Relaxed structures: Ta2WVS8

In Ta2WVS8, one S atom in 16 (next to 1 Ta and 2 V) was replaced by P, Cl or Te. All runs used one cell of 24 atoms, in which the atoms and the lattice relaxed.

Ta2WVS8 (Pmm2), spin-polarized, relaxed in r2SCAN+D3(BJ)-ATM:
{"group": "Pmm2", "cell": {"a": 3.265, "b": 12.324, "c": 5.649}, "sites": [["S", "2g", 0, 0.1239, 0.6715], ["S", "2g", 0, 0.3779, 0.3269], ["S", "2h", 0.5, 0.1264, 0.1636], ["S", "2h", 0.5, 0.3751, 0.8392], ["Ta", "1a", 0, 0, 0.3291], ["Ta", "1b", 0, 0.5, 0.6643], ["V", "1d", 0.5, 0.5, 0.1669], ["W", "1c", 0.5, 0, 0.8372]]}

P substituting for S (next to 1 Ta and 2 V) in Ta2WVS8 (Pmm2), 1 in 16, spin-polarized, relaxed in r2SCAN+D3(BJ):
24
Lattice="6.5309 0 0 -3.2655 0.0192 -5.6613 0 12.1319 -0.0404" pbc="T T T"
V -1.65 6.059 -4.774
V 1.65 6.059 -4.774
S -1.633 10.603 -4.758
S 1.633 10.603 -4.758
S -1.628 1.582 -4.707
S 1.628 1.582 -4.707
P 0 4.648 -3.887
S 0 7.539 -3.85
Ta 0 0.014 -3.772
Ta 3.265 0.024 -3.774
S 3.265 4.56 -3.847
S 3.265 7.571 -3.844
Ta 0 6.059 -1.897
Ta 3.265 6.06 -1.94
S 0 10.62 -1.881
S 3.265 10.625 -1.884
S 0 1.537 -1.835
S 3.265 1.54 -1.833
S 1.634 4.516 -0.957
S 4.897 4.516 -0.957
S 1.645 7.604 -0.95
S 4.885 7.604 -0.95
W 1.633 0.012 -0.9
W 4.898 0.012 -0.9

P substituting for S (next to 1 Ta and 2 V) in Ta2WVS8 (Pmm2), 1 in 16, spin-polarized, relaxed in rVV10:
24
Lattice="6.6091 0 0 -3.3045 0.0214 -5.7308 0 12.213 -0.0452" pbc="T T T"
S -1.647 1.605 -4.762
S 1.647 1.605 -4.762
V -1.655 6.104 -4.83
V 1.655 6.104 -4.83
S -1.653 10.658 -4.82
S 1.653 10.658 -4.82
P 0 4.641 -3.941
S 3.305 4.593 -3.905
S 0 7.622 -3.905
S 3.305 7.636 -3.897
Ta 0 12.226 -3.858
Ta 3.305 0.023 -3.816
Ta 3.305 6.113 -1.971
S 0 1.563 -1.858
S 3.305 1.565 -1.855
Ta 0 6.095 -1.934
S 0 10.671 -1.91
S 3.305 10.677 -1.912
S 1.657 4.546 -0.968
S 4.952 4.546 -0.968
S 1.661 7.665 -0.959
S 4.948 7.665 -0.959
W 1.653 0.01 -0.913
W 4.956 0.01 -0.913

P substituting for S (next to 1 Ta and 2 V) in Ta2WVS8 (Pmm2), 1 in 16, spin-polarized, relaxed in r2SCAN+D3(BJ)-ATM:
24
Lattice="6.5407 0 0 -3.2704 0.0173 -5.6698 0 12.2312 -0.0359" pbc="T T T"
V -1.653 6.106 -4.779
V 1.653 6.106 -4.779
S -1.636 10.701 -4.764
S 1.636 10.701 -4.764
S -1.631 1.581 -4.718
S 1.631 1.581 -4.718
P 0 4.702 -3.883
Ta 0 0.014 -3.782
Ta 3.27 0.023 -3.784
S 3.27 4.607 -3.845
S 0 7.584 -3.85
S 3.27 7.616 -3.844
Ta 0 6.109 -1.891
Ta 3.27 6.106 -1.936
S 0 10.721 -1.883
S 3.27 10.725 -1.885
S 0 1.537 -1.841
S 3.27 1.54 -1.84
S 1.636 4.563 -0.954
S 4.905 4.563 -0.954
W 1.636 0.012 -0.904
W 4.905 0.012 -0.904
S 1.649 7.654 -0.947
S 4.892 7.654 -0.947

Cl substituting for S (next to 1 Ta and 2 V) in Ta2WVS8 (Pmm2), 1 in 16, spin-polarized, relaxed in r2SCAN+D3(BJ):
24
Lattice="6.5138 0 0 -3.2569 -0.0055 -5.638 0 12.2419 0.0117" pbc="T T T"
S -1.63 1.551 -4.712
S 1.63 1.551 -4.712
V -1.665 6.119 -4.72
V 1.665 6.119 -4.72
S -1.628 10.678 -4.696
S 1.628 10.678 -4.696
Cl 0 4.539 -3.783
S 3.257 4.618 -3.786
S 0 7.56 -3.802
S 3.257 7.638 -3.811
Ta 0 12.236 -3.763
Ta 3.257 12.235 -3.761
Ta 3.257 6.145 -1.915
Ta 0 6.155 -1.85
S 0 1.524 -1.846
S 3.257 1.526 -1.847
S 0 10.709 -1.833
S 3.257 10.707 -1.833
S 1.629 4.599 -0.911
S 4.885 4.599 -0.911
S 1.618 7.68 -0.888
S 4.896 7.68 -0.888
W 1.629 12.238 -0.902
W 4.884 12.238 -0.902

Cl substituting for S (next to 1 Ta and 2 V) in Ta2WVS8 (Pmm2), 1 in 16, spin-polarized, relaxed in rVV10:
24
Lattice="6.5927 0 0 -3.2963 -0.0032 -5.6986 0 12.3005 0.0069" pbc="T T T"
S -1.65 1.576 -4.768
S 1.65 1.576 -4.768
V -1.753 6.16 -4.784
V 1.753 6.16 -4.784
S -1.647 10.712 -4.758
S 1.647 10.712 -4.758
S 0 7.566 -3.857
S 3.296 7.698 -3.853
Cl 0 4.568 -3.823
S 3.296 4.631 -3.839
Ta 0 12.297 -3.812
Ta 3.296 12.294 -3.812
S 0 1.553 -1.872
S 3.296 1.553 -1.874
Ta 3.296 6.179 -1.907
S 0 10.739 -1.867
S 3.296 10.739 -1.865
Ta 0 6.178 -1.827
S 1.656 4.607 -0.905
S 4.937 4.607 -0.905
S 1.645 7.735 -0.897
S 4.948 7.735 -0.897
W 1.648 12.297 -0.927
W 4.945 12.297 -0.927

Cl substituting for S (next to 1 Ta and 2 V) in Ta2WVS8 (Pmm2), 1 in 16, spin-polarized, relaxed in r2SCAN+D3(BJ)-ATM:
24
Lattice="6.5232 0 0 -3.2616 -0.0062 -5.6447 0 12.3418 0.0131" pbc="T T T"
S -1.633 1.549 -4.718
S 1.633 1.549 -4.718
V -1.671 6.17 -4.726
V 1.671 6.17 -4.726
S -1.631 10.776 -4.7
S 1.631 10.776 -4.7
Cl 0 4.587 -3.786
S 3.262 4.669 -3.79
S 0 7.61 -3.806
S 3.262 7.689 -3.814
Ta 0 12.334 -3.767
Ta 3.262 12.333 -3.765
Ta 0 6.206 -1.853
Ta 3.262 6.196 -1.914
S 0 1.522 -1.848
S 3.262 1.523 -1.849
S 0 10.808 -1.834
S 3.262 10.807 -1.833
S 1.631 4.651 -0.912
S 4.892 4.651 -0.912
S 1.62 7.732 -0.89
S 4.903 7.732 -0.89
W 1.631 12.336 -0.902
W 4.892 12.336 -0.902

Te substituting for S (next to 1 Ta and 2 V) in Ta2WVS8 (Pmm2), 1 in 16, spin-polarized, relaxed in r2SCAN+D3(BJ):
24
Lattice="6.553 0 0 -3.2765 -0.0058 -5.6737 0 12.4563 0.0117" pbc="T T T"
S -1.641 1.488 -4.753
S 1.641 1.488 -4.753
V -1.678 6.322 -4.736
V 1.678 6.322 -4.736
S -1.638 10.843 -4.736
S 1.638 10.843 -4.736
Te 0 4.411 -3.815
S 3.276 4.81 -3.8
S 0 7.727 -3.822
S 3.276 7.822 -3.803
Ta 0 12.394 -3.795
Ta 3.276 12.394 -3.793
S 0 1.462 -1.866
S 3.276 1.471 -1.869
Ta 0 6.348 -1.856
Ta 3.276 6.322 -1.887
S 0 10.877 -1.854
S 3.276 10.876 -1.852
S 1.637 4.785 -0.906
S 4.916 4.785 -0.906
S 1.647 7.866 -0.904
S 4.906 7.866 -0.904
W 1.642 12.398 -0.918
W 4.911 12.398 -0.918

Te substituting for S (next to 1 Ta and 2 V) in Ta2WVS8 (Pmm2), 1 in 16, spin-polarized, relaxed in rVV10:
24
Lattice="6.6339 0 0 -3.317 -0.0095 -5.7482 0 12.5279 0.02" pbc="T T T"
S -1.662 1.504 -4.817
S 1.662 1.504 -4.817
V -1.702 6.363 -4.797
V 1.702 6.363 -4.797
S -1.659 10.885 -4.79
S 1.659 10.885 -4.79
Te 0 4.416 -3.863
S 3.317 4.831 -3.851
S 0 7.772 -3.874
S 3.317 7.876 -3.854
Ta 0 12.459 -3.833
Ta 3.317 12.46 -3.83
S 0 1.485 -1.893
S 3.317 1.496 -1.896
Ta 0 6.391 -1.872
Ta 3.317 6.359 -1.907
S 0 10.917 -1.87
S 3.317 10.916 -1.869
S 1.656 4.806 -0.907
S 4.978 4.806 -0.907
S 1.668 7.924 -0.906
S 4.966 7.924 -0.906
W 1.663 12.467 -0.926
W 4.971 12.467 -0.926

Te substituting for S (next to 1 Ta and 2 V) in Ta2WVS8 (Pmm2), 1 in 16, spin-polarized, relaxed in r2SCAN+D3(BJ)-ATM:
24
Lattice="6.5625 0 0 -3.2813 -0.0058 -5.6814 0 12.58 0.0117" pbc="T T T"
S -1.643 1.485 -4.761
S 1.643 1.485 -4.761
V -1.68 6.385 -4.742
V 1.68 6.385 -4.742
S -1.641 10.965 -4.744
S 1.641 10.965 -4.744
Te 0 4.469 -3.818
S 3.281 4.876 -3.802
S 0 7.79 -3.826
S 3.281 7.887 -3.807
Ta 0 12.516 -3.802
Ta 3.281 12.515 -3.801
S 0 1.459 -1.87
S 3.281 1.466 -1.872
Ta 0 6.412 -1.858
Ta 3.281 6.389 -1.889
S 0 10.998 -1.858
S 3.281 10.998 -1.856
S 1.64 4.851 -0.907
S 4.922 4.851 -0.907
S 1.648 7.932 -0.905
S 4.914 7.932 -0.905
W 1.644 12.519 -0.92
W 4.919 12.519 -0.92
